Orthorhombic Co4W2SiGe3 from first principles

This crystal was built from Co2WSi2 (I4/mmm; itself made from HfNi2Si2 by substitution) by replacing 75% of the Si by Ge in an ordered pattern.

We optimised the atoms and lattice with plane-wave r2SCAN in our DFT code, keeping the symmetry. For comparison we relaxed it with PBEsol (our DFT code) and LDA (VASP).

Computing times, on virtual CPUs of a shared AMD EPYC server
Method | k-points | One run
r2SCAN (our DFT code) | 7×6×7 | 2 min on 1 CPU
PBEsol (our DFT code) | 7×6×7 | 78 s on 1 CPU
LDA (VASP) | 7×6×7 | not given
r2SCAN+rVV10 (our DFT code) | 7×6×7 | 95 s on 1 CPU
One run is the wall time to compute the 10-atom cell from scratch, at fixed geometry with those k-points, plus any analysis of its bands, orbitals and charges, which differs between methods.

A machine-learned potential finds that this structure, once disturbed, distorts and gains at least 129 meV per atom. The properties listed below are for a state with no moment on Co. The density of states is a broadened average over interpolated bands, and can be 20% or more from the value at the Fermi level itself.

The crystal is orthorhombic (Amm2). Its primitive cell in extended XYZ format, in Å:
10
Lattice="3.5744 3.5744 0 3.5756 -3.5756 0 1.7872 1.7872 -5.0906" pbc="T T T"
Ge 1.787 1.787 -1.173
Ge 5.362 1.787 -1.222
Ge 3.575 -0.001 -3.918
Si 3.574 3.574 -3.902
Co 5.335 3.581 -2.608
Co 5.389 -0.008 -2.608
Co 3.568 1.813 -2.608
Co 7.157 1.76 -2.608
W 1.787 1.787 -4.971
W 5.362 1.787 -4.923

At 0 K, PBEsol finds it unstable, with imaginary vibration at the zone centre (down to 30i cm⁻¹). In r2SCAN it is unstable against its elements.

Property | Method and value
Formation energy (eV/atom) | r2SCAN gives 0.285, PBEsol gives 0.102, LDA gives 0.073
Volume per atom (Å³) | r2SCAN gives 13.01, PBEsol gives 12.90, LDA gives 12.71
Bulk modulus (GPa) | r2SCAN gives 207
Density of states within 0.4 eV of E_F (states/eV per atom) | r2SCAN gives 0.69, PBEsol gives 0.80, LDA gives 0.80

It has no band gap in r2SCAN, and the states at the Fermi level are mainly Co d and W d. The machine-learned potential SevenNet-l3i5 has no result, as it relaxes the crystal to another structure.